Mg3YCu3 (P63/m)

The starting structure is a calculated one from the Alexandria database (agm003214316).

Our DFT code relaxed the cell in r2SCAN, with our DFT code's soft PAW datasets, plane waves to 500 eV, Gaussian smearing of 0.1 eV. That geometry also served for the hybrid HSE06 (our DFT code). A copy was also relaxed with PBEsol (our DFT code) and the machine-learned potential PET-MAD-S 1.6.

Computing times, on virtual CPUs of a shared AMD EPYC server
Method | k-points | One run
r2SCAN (our DFT code) | 5×5×8 | 53 s on 1 CPU
r2SCAN (GPAW) | 5×5×8 | not given
PBEsol (our DFT code) | 5×5×8 | 49 s on 1 CPU
r2SCAN+SOC (our DFT code) | 5×5×8 | 86 s on 2 CPUs
HSE06 (our DFT code) | 5×5×8 | 46 s on 12 CPUs
HISS (our DFT code) | 5×5×8 | 51 s on 12 CPUs
PET-MAD-S 1.6 | n/a | under 1 s on 1 CPU
One run is the wall time to compute the 14-atom cell from scratch, at fixed geometry with those k-points, plus any analysis of its bands, orbitals and charges, which differs between methods.

HSE06 tends to make a metal's bands too wide and its moments too large, so a GGA is often nearer to measurement. The density of states is a broadened average over interpolated bands, and can be 20% or more from the value at the Fermi level itself.

data_Mg3YCu3
_symmetry_space_group_name_H-M 'P63/m'
_symmetry_Int_Tables_number 176
_cell_length_a 8.213
_cell_length_b 8.213
_cell_length_c 4.428
_cell_angle_alpha 90
_cell_angle_beta 90
_cell_angle_gamma 120
loop_
_atom_site_label
_atom_site_fract_x
_atom_site_fract_y
_atom_site_fract_z
Mg1 0.2619 0.0324 0.25
Cu1 0.5944 0.0556 0.25
Y1 0.3333 0.6667 0.25

Property | Method and value
Formation energy (eV/atom) | r2SCAN gives −0.116, PBEsol gives −0.110, PET-MAD-S 1.6 gives −0.122
Volume per atom (Å³) | r2SCAN gives 18.48, PBEsol gives 18.21, PET-MAD-S 1.6 gives 18.59
Bulk modulus (GPa) | PBEsol gives 54, PET-MAD-S 1.6 gives 51
Density of states within 0.4 eV of E_F (states/eV per atom) | r2SCAN gives 0.43, HSE06 gives 0.38, PBEsol gives 0.47
Shear modulus (GPa) | PBEsol gives 21, PET-MAD-S 1.6 gives 20
Debye temperature from elasticity (K) | PBEsol gives 274, PET-MAD-S 1.6 gives 267

It has no band gap in r2SCAN. It has none in HSE06 or HISS either.

At 0 K, PBEsol finds no imaginary vibration at the zone centre.